Relaxed structures: Cd5Se3Te2

In Cd5Se3Te2, one Te atom in 6 (site 1 of 2) was replaced by P, S or As. All runs used one cell of 30 atoms, in which the atoms and the lattice relaxed.

Cd5Se3Te2 (Cm), relaxed in r2SCAN:
{"group": "Cm", "cell": {"a": 7.722, "b": 4.458, "c": 18.373, "beta": 98.08}, "sites": [["Cd", "2a", 0.1016, 0.5, 0.8049], ["Cd", "2a", 0.1966, 0, 0.5897], ["Cd", "2a", 0.3, 0.5, 0.4004], ["Cd", "2a", 0.4034, 0, 0.2099], ["Cd", "2a", 0.4982, 0.5, 0.9948], ["Se", "2a", 0.1479, 0, 0.444], ["Se", "2a", 0.2515, 0.5, 0.2541], ["Se", "2a", 0.4497, 0.5, 0.8491], ["Te", "2a", 0.0498, 0.5, 0.6491], ["Te", "2a", 0.3513, 0, 0.0541]]}

Cd5Se3Te2 (Cm), relaxed in PBEsol:
{"group": "Cm", "cell": {"a": 7.652, "b": 4.418, "c": 18.199, "beta": 98.1}, "sites": [["Cd", "2a", 0.0018, 0, 0.0052], ["Cd", "2a", 0.0966, 0.5, 0.7903], ["Cd", "2a", 0.2001, 0, 0.5996], ["Cd", "2a", 0.3033, 0.5, 0.4102], ["Cd", "2a", 0.3984, 0, 0.1951], ["Se", "2a", 0.0503, 0, 0.151], ["Se", "2a", 0.2485, 0, 0.7461], ["Se", "2a", 0.3521, 0.5, 0.5559], ["Te", "2a", 0.1487, 0.5, 0.9459], ["Te", "2a", 0.4501, 0, 0.3508]]}

Cd5Se3Te2 (Cm), relaxed in r2SCAN+D4:
{"group": "Cm", "cell": {"a": 7.691, "b": 4.44, "c": 18.3, "beta": 98.08}, "sites": [["Cd", "2a", 0.0018, 0, 0.0053], ["Cd", "2a", 0.0966, 0.5, 0.79], ["Cd", "2a", 0.2, 0, 0.5996], ["Cd", "2a", 0.3034, 0.5, 0.4104], ["Cd", "2a", 0.3984, 0, 0.1951], ["Se", "2a", 0.0503, 0, 0.151], ["Se", "2a", 0.2485, 0, 0.7459], ["Se", "2a", 0.3522, 0.5, 0.5561], ["Te", "2a", 0.1486, 0.5, 0.9458], ["Te", "2a", 0.4502, 0, 0.3509]]}

P substituting for Te (site 1 of 2) in Cd5Se3Te2 (Cm), 1 in 6, spin-polarized, relaxed in r2SCAN:
30
Lattice="6.5966 -3.8085 -0.004 6.6103 3.8323 -0.002 -2.2069 1.2742 18.1859" pbc="T T T"
Se -0.019 0.011 2.664
Se 4.39 0.011 2.657
Se 8.796 0.025 2.655
Cd 2.193 -1.266 3.468
Cd 6.59 -1.256 3.47
Cd 4.396 2.561 3.472
Te 2.187 -1.263 6.333
Te 6.596 -1.255 6.331
Te 4.399 2.556 6.333
Cd 4.398 -2.539 7.482
Cd 2.203 1.278 7.496
Cd 6.605 1.286 7.494
Se 4.401 -2.541 10.111
Se 2.198 1.29 10.121
Se 6.592 1.284 10.119
Cd 0.01 -0.006 10.98
Cd 4.388 -0.001 10.979
Cd 8.805 0.032 10.977
Se 0.024 -0.014 13.616
Se 4.372 -0.006 13.615
Se 8.801 0.049 13.613
Cd 6.602 -1.262 14.407
Cd 4.407 2.555 14.409
Cd 2.2 -1.27 14.667
P 2.185 -1.262 17.187
Te 6.59 -1.262 17.241
Te 4.401 2.564 17.243
Cd 4.183 -2.415 18.163
Cd 2.212 1.03 18.161
Cd 6.824 1.401 18.159

P substituting for Te (site 1 of 2) in Cd5Se3Te2 (Cm), 1 in 6, spin-polarized, relaxed in PBEsol:
30
Lattice="6.5416 -3.7768 -0.0069 6.5493 3.7902 -0.0034 -2.1946 1.267 18.014" pbc="T T T"
Se -0.014 0.008 2.633
Se 4.353 0.008 2.627
Se 8.719 0.017 2.624
Cd 2.176 -1.256 3.435
Cd 6.533 -1.251 3.431
Cd 4.357 2.535 3.434
Te 2.168 -1.252 6.27
Te 6.539 -1.247 6.263
Te 4.358 2.528 6.266
Cd 4.359 -2.517 7.408
Cd 2.179 1.267 7.424
Cd 6.542 1.269 7.421
Se 4.362 -2.518 10.013
Se 2.176 1.277 10.026
Se 6.531 1.268 10.022
Cd 0.005 -0.003 10.878
Cd 4.347 -0.002 10.875
Cd 8.725 0.026 10.872
Se 0.019 -0.011 13.493
Se 4.327 -0.007 13.489
Se 8.718 0.046 13.486
Cd 6.537 -1.25 14.276
Cd 4.359 2.531 14.28
Cd 2.174 -1.255 14.528
P 2.164 -1.249 17.024
Te 6.529 -1.248 17.079
Te 4.353 2.537 17.082
Cd 4.144 -2.393 17.979
Cd 2.178 1.027 17.982
Cd 6.749 1.39 17.979

P substituting for Te (site 1 of 2) in Cd5Se3Te2 (Cm), 1 in 6, spin-polarized, relaxed in r2SCAN+D4:
30
Lattice="6.5667 -3.7913 -0.0031 6.5826 3.8188 -0.0016 -2.1952 1.2674 18.1173" pbc="T T T"
Se 4.369 0.014 2.646
Se 8.755 0.028 2.645
Se -0.018 0.01 2.653
Cd 2.183 -1.26 3.457
Cd 6.561 -1.248 3.452
Cd 4.377 2.552 3.454
Te 2.178 -1.257 6.309
Te 6.568 -1.248 6.302
Te 4.38 2.546 6.304
Cd 4.381 -2.529 7.455
Cd 2.195 1.274 7.47
Cd 6.577 1.281 7.468
Se 4.382 -2.53 10.075
Se 2.189 1.286 10.085
Se 6.563 1.28 10.083
Cd 0.012 -0.007 10.94
Cd 4.37 -0.001 10.939
Cd 8.768 0.035 10.938
Se 0.026 -0.015 13.567
Se 4.354 -0.006 13.566
Se 8.764 0.051 13.564
Cd 6.574 -1.256 14.356
Cd 4.391 2.545 14.358
Cd 2.192 -1.266 14.613
P 2.178 -1.257 17.123
Te 6.562 -1.255 17.178
Te 4.384 2.555 17.18
Cd 4.167 -2.406 18.096
Cd 2.204 1.026 18.093
Cd 6.796 1.397 18.091

S substituting for Te (site 1 of 2) in Cd5Se3Te2 (Cm), 1 in 6, relaxed in r2SCAN:
30
Lattice="6.6392 -3.8331 -0.0016 6.6391 3.8331 -0.0008 -2.2164 1.2796 18.0509" pbc="T T T"
Se -0.025 0.014 2.641
Se 4.424 -0.029 2.641
Se 8.876 0.017 2.64
Cd 2.197 -1.268 3.478
Cd 6.654 -1.268 3.468
Cd 4.425 2.538 3.468
Te 2.204 -1.272 6.312
Te 6.646 -1.272 6.299
Te 4.425 2.547 6.299
Cd 4.429 -2.557 7.388
Cd 2.212 1.283 7.419
Cd 6.634 1.276 7.418
Se 4.44 -2.563 10.042
Se 2.212 1.296 10.065
Se 6.623 1.27 10.064
Cd 0.016 -0.009 10.875
Cd 4.403 -0.017 10.874
Cd 8.855 0.028 10.874
Se 0.028 -0.016 13.536
Se 4.392 -0.018 13.535
Se 8.851 0.039 13.534
Cd 6.637 -1.276 14.292
Cd 4.423 2.556 14.293
Cd 2.21 -1.276 14.492
S 2.21 -1.276 17.081
Te 6.636 -1.275 17.106
Te 4.422 2.557 17.107
Cd 4.26 -2.46 18.034
Cd 2.209 1.09 18.036
Cd 6.8 1.375 18.035

S substituting for Te (site 1 of 2) in Cd5Se3Te2 (Cm), 1 in 6, relaxed in PBEsol:
30
Lattice="6.5788 -3.7983 -0.0023 6.5787 3.7981 -0.0011 -2.1976 1.2688 17.8807" pbc="T T T"
Se -0.024 0.014 2.617
Se 4.383 -0.027 2.616
Se 8.794 0.016 2.615
Cd 2.176 -1.257 3.446
Cd 6.592 -1.257 3.434
Cd 4.384 2.516 3.435
Te 2.183 -1.26 6.249
Te 6.586 -1.26 6.236
Te 4.384 2.523 6.237
Cd 4.388 -2.534 7.314
Cd 2.192 1.271 7.348
Cd 6.574 1.264 7.347
Se 4.399 -2.54 9.943
Se 2.191 1.284 9.969
Se 6.562 1.258 9.968
Cd 0.015 -0.008 10.772
Cd 4.363 -0.017 10.771
Cd 8.775 0.028 10.77
Se 0.025 -0.015 13.41
Se 4.351 -0.017 13.409
Se 8.769 0.038 13.408
Cd 6.576 -1.263 14.16
Cd 4.382 2.533 14.162
Cd 2.188 -1.263 14.356
S 2.189 -1.264 16.919
Te 6.575 -1.263 16.947
Te 4.381 2.534 16.948
Cd 4.219 -2.436 17.863
Cd 2.188 1.079 17.864
Cd 6.738 1.364 17.863

S substituting for Te (site 1 of 2) in Cd5Se3Te2 (Cm), 1 in 6, relaxed in r2SCAN+D4:
30
Lattice="6.612 -3.8175 -0.0017 6.612 3.8174 -0.0008 -2.2074 1.2744 17.9775" pbc="T T T"
Se -0.025 0.014 2.631
Se 4.405 -0.03 2.631
Se 8.84 0.017 2.63
Cd 2.186 -1.262 3.464
Cd 6.628 -1.262 3.451
Cd 4.407 2.526 3.452
Te 2.194 -1.267 6.285
Te 6.619 -1.267 6.271
Te 4.406 2.536 6.271
Cd 4.411 -2.546 7.358
Cd 2.202 1.278 7.392
Cd 6.606 1.271 7.391
Se 4.422 -2.553 10.002
Se 2.203 1.292 10.027
Se 6.595 1.264 10.026
Cd 0.016 -0.009 10.831
Cd 4.384 -0.018 10.83
Cd 8.82 0.029 10.829
Se 0.028 -0.016 13.481
Se 4.373 -0.018 13.48
Se 8.814 0.04 13.479
Cd 6.61 -1.27 14.232
Cd 4.405 2.545 14.233
Cd 2.2 -1.27 14.433
S 2.201 -1.271 17.01
Te 6.609 -1.27 17.036
Te 4.404 2.546 17.037
Cd 4.242 -2.449 17.96
Cd 2.2 1.085 17.962
Cd 6.773 1.37 17.961

As substituting for Te (site 1 of 2) in Cd5Se3Te2 (Cm), 1 in 6, spin-polarized, relaxed in r2SCAN:
30
Lattice="6.6139 -3.8185 -0.0016 6.625 3.8377 -0.0008 -2.2079 1.2748 18.2331" pbc="T T T"
Cd 6.452 -3.725 0.035
Cd 4.43 -0.187 0.026
Cd 9.002 0.094 0.025
Se -0.011 0.006 2.704
Se 4.405 0.013 2.696
Se 8.816 0.016 2.695
Cd 2.205 -1.273 3.511
Cd 6.606 -1.263 3.516
Cd 4.408 2.566 3.517
Te 2.197 -1.269 6.363
Te 6.614 -1.262 6.366
Te 4.411 2.56 6.367
Cd 4.409 -2.545 7.5
Cd 2.208 1.279 7.506
Cd 6.622 1.286 7.505
Se 4.41 -2.546 10.134
Se 2.206 1.285 10.138
Se 6.615 1.285 10.138
Cd 0.006 -0.004 10.983
Cd 4.408 0.002 10.983
Cd 8.827 0.02 10.982
Se 0.014 -0.008 13.626
Se 4.398 -0.001 13.626
Se 8.824 0.029 13.625
Cd 6.619 -1.268 14.429
Cd 4.419 2.558 14.43
Cd 2.208 -1.275 14.606
As 2.196 -1.268 17.21
Te 6.61 -1.273 17.273
Te 4.419 2.568 17.274

As substituting for Te (site 1 of 2) in Cd5Se3Te2 (Cm), 1 in 6, spin-polarized, relaxed in PBEsol:
30
Lattice="6.5568 -3.7855 -0.0051 6.5649 3.7996 -0.0025 -2.196 1.2679 18.0611" pbc="T T T"
Cd 6.401 -3.696 0.024
Cd 4.387 -0.181 0.021
Cd 8.915 0.091 0.018
Se -0.009 0.005 2.675
Se 4.365 0.013 2.668
Se 8.736 0.013 2.666
Cd 2.186 -1.262 3.475
Cd 6.546 -1.255 3.477
Cd 4.368 2.544 3.48
Te 2.177 -1.257 6.299
Te 6.554 -1.252 6.299
Te 4.369 2.535 6.301
Cd 4.368 -2.522 7.426
Cd 2.185 1.268 7.433
Cd 6.56 1.273 7.431
Se 4.369 -2.522 10.036
Se 2.183 1.273 10.041
Se 6.554 1.273 10.039
Cd 0.001 -0.001 10.88
Cd 4.366 0.003 10.877
Cd 8.746 0.017 10.875
Se 0.008 -0.005 13.501
Se 4.353 0.001 13.498
Se 8.74 0.03 13.496
Cd 6.554 -1.255 14.297
Cd 4.372 2.536 14.3
Cd 2.182 -1.26 14.465
As 2.17 -1.253 17.048
Te 6.546 -1.257 17.108
Te 4.37 2.544 17.111

As substituting for Te (site 1 of 2) in Cd5Se3Te2 (Cm), 1 in 6, spin-polarized, relaxed in r2SCAN+D4:
30
Lattice="6.5863 -3.8026 -0.0019 6.597 3.8211 -0.0009 -2.1993 1.2698 18.1654" pbc="T T T"
Cd 6.425 -3.71 0.038
Cd 4.411 -0.186 0.026
Cd 8.964 0.094 0.025
Se -0.01 0.006 2.695
Se 4.386 0.014 2.685
Se 8.778 0.016 2.684
Cd 2.197 -1.268 3.496
Cd 6.578 -1.258 3.501
Cd 4.389 2.556 3.502
Te 2.189 -1.264 6.337
Te 6.586 -1.257 6.338
Te 4.393 2.549 6.339
Cd 4.391 -2.535 7.473
Cd 2.199 1.273 7.48
Cd 6.594 1.28 7.479
Se 4.392 -2.536 10.098
Se 2.196 1.28 10.102
Se 6.587 1.279 10.101
Cd 0.006 -0.004 10.942
Cd 4.389 0.002 10.942
Cd 8.79 0.019 10.941
Se 0.014 -0.008 13.576
Se 4.378 0 13.576
Se 8.787 0.029 13.575
Cd 6.59 -1.263 14.377
Cd 4.399 2.548 14.378
Cd 2.198 -1.269 14.551
As 2.187 -1.263 17.146
Te 6.581 -1.268 17.209
Te 4.399 2.558 17.21
